Ca3P2As4I4 (P3m1)

Ca3P2As4I4 was modelled from Ba3P2As4I4 (P3m1; itself made from Ba3P2S8 by substitution) by replacing Ba by Ca.

Method
Structure relaxed by PBE in the program VASP. Relaxed separately: the machine-learned potential PET-OMAD-S.

Computing times, on virtual CPUs of a shared server
Method | k-points | One run
PBE (VASP) | 6×6×3 | 3.2 min on 4 CPUs
PET-OMAD-S | n/a | under 1 s on 1 CPU
One run is the wall time to compute the 13-atom cell from scratch, at fixed geometry with those k-points, plus any analysis of its bands, orbitals and charges, which differs between methods.

A machine-learned potential finds that this structure, once disturbed, distorts and gains at least 340 meV per atom. The density of states is a broadened average over interpolated bands, and can be 20% or more from the value at the Fermi level itself. The formation energy's elemental references include the I2 molecule and orthorhombic P.

Structure
The crystal is trigonal (P3m1). Its primitive cell in extended XYZ format, in Å:
13
Lattice="6.9563 0 0 -3.4781 6.0243 0 0 0 11.1103" pbc="T T T"
P 0 0 2.393
P 3.478 2.008 8.525
As 0 2.042 3.685
As 0 0 0.214
As 1.71 5.003 3.685
As -1.71 5.003 3.685
I 0 5.985 6.984
I -1.705 3.032 6.984
I 3.478 2.008 1.017
I 1.705 3.032 6.984
Ca 3.478 2.008 4.036
Ca 0 0 5.848
Ca 0 4.016 1.51

Properties
Property | Method and value
Formation energy (eV/atom) | PBE gives −0.280, PET-OMAD-S gives −0.299
Volume per atom (Å³) | PBE gives 35.82, PET-OMAD-S gives 30.18
Density of states within 0.4 eV of E_F (states/eV per atom) | PBE gives 0.61

It has no band gap in PBE.

Stability
At 0 K, PET-OMAD-S finds it unstable, with imaginary vibration at the zone centre (down to 78i cm⁻¹).